Relaxed structures: Ca2AgO3

Superlattices of Ca2AgO3 and Ca2AuO3 were built with (001) interfaces. Each has n planes of Ag and then n of Au, and n was varied. Indices refer to the conventional cell of the ordered crystal (C2/m). Each stands free: its atoms and lattice relaxed, so the two kinds of layer share one in-plane lattice. The two pure crystals are given unstrained, in the same structure.

Ca2AgO3 (C2/m), unstable to distortion according to a learned potential, relaxed in PBEsol (VASP):
{"group": "C2/m", "cell": {"a": 10.281, "b": 4.616, "c": 3.432, "beta": 101.91}, "sites": [["Ag", "2a", 0, 0, 0], ["Ca", "4i", 0.1653, 0.5, 0.6532], ["O", "2b", 0, 0.5, 0], ["O", "4i", 0.1741, 0, 0.7504]]}

Ca4AgAuO6 (C2/m), 1 + 1 superlattice, unstable to distortion according to a learned potential, relaxed in PBEsol (VASP):
{"group": "C2/m", "cell": {"a": 10.276, "b": 4.621, "c": 6.912, "beta": 100.4}, "sites": [["Ag", "2c", 0, 0, 0.5], ["Au", "2a", 0, 0, 0], ["Ca", "4i", 0.165, 0.5, 0.8227], ["Ca", "4i", 0.1655, 0.5, 0.3283], ["O", "2b", 0, 0.5, 0], ["O", "2d", 0, 0.5, 0.5], ["O", "4i", 0.1724, 0, 0.8837], ["O", "4i", 0.1801, 0, 0.3832]]}

Ca4AgAuO6 (C2/m), 2 + 2 superlattice, unstable to distortion according to a learned potential, relaxed in r2SCAN (VASP):
{"group": "C2/m", "cell": {"a": 10.369, "b": 4.652, "c": 13.895, "beta": 100.66}, "sites": [["Ag", "4i", 0.0058, 0, 0.8774], ["Au", "4i", 0.005, 0, 0.6263], ["Ca", "4i", 0.1582, 0.5, 0.2836], ["Ca", "4i", 0.163, 0.5, 0.0373], ["Ca", "4i", 0.1675, 0.5, 0.5379], ["Ca", "4i", 0.1724, 0.5, 0.792], ["O", "4i", 0.003, 0.5, 0.6242], ["O", "4i", 0.0034, 0.5, 0.8745], ["O", "4i", 0.1676, 0, 0.3168], ["O", "4i", 0.1732, 0, 0.0616], ["O", "4i", 0.1788, 0, 0.5702], ["O", "4i", 0.1847, 0, 0.8157]]}

Ca4AgAuO6 (C2/m), 2 + 2 superlattice, unstable to distortion according to a learned potential, relaxed in PBEsol (VASP):
{"group": "C2/m", "cell": {"a": 10.273, "b": 4.621, "c": 13.828, "beta": 100.51}, "sites": [["Ag", "4i", 0.0055, 0, 0.8774], ["Au", "4i", 0.0047, 0, 0.6263], ["Ca", "4i", 0.1587, 0.5, 0.2838], ["Ca", "4i", 0.1632, 0.5, 0.0375], ["Ca", "4i", 0.1674, 0.5, 0.5381], ["Ca", "4i", 0.1719, 0.5, 0.7922], ["O", "4i", 0.0025, 0.5, 0.6241], ["O", "4i", 0.0031, 0.5, 0.8745], ["O", "4i", 0.1684, 0, 0.3172], ["O", "4i", 0.1735, 0, 0.0623], ["O", "4i", 0.1788, 0, 0.5703], ["O", "4i", 0.1841, 0, 0.8161]]}

Ca2AuO3 (C2/m), unstable to distortion according to a learned potential, relaxed in PBEsol (VASP):
{"group": "C2/m", "cell": {"a": 10.215, "b": 4.663, "c": 3.466, "beta": 99.15}, "sites": [["Au", "2a", 0, 0, 0], ["Ca", "4i", 0.1652, 0.5, 0.6478], ["O", "2b", 0, 0.5, 0], ["O", "4i", 0.1776, 0, 0.7806]]}
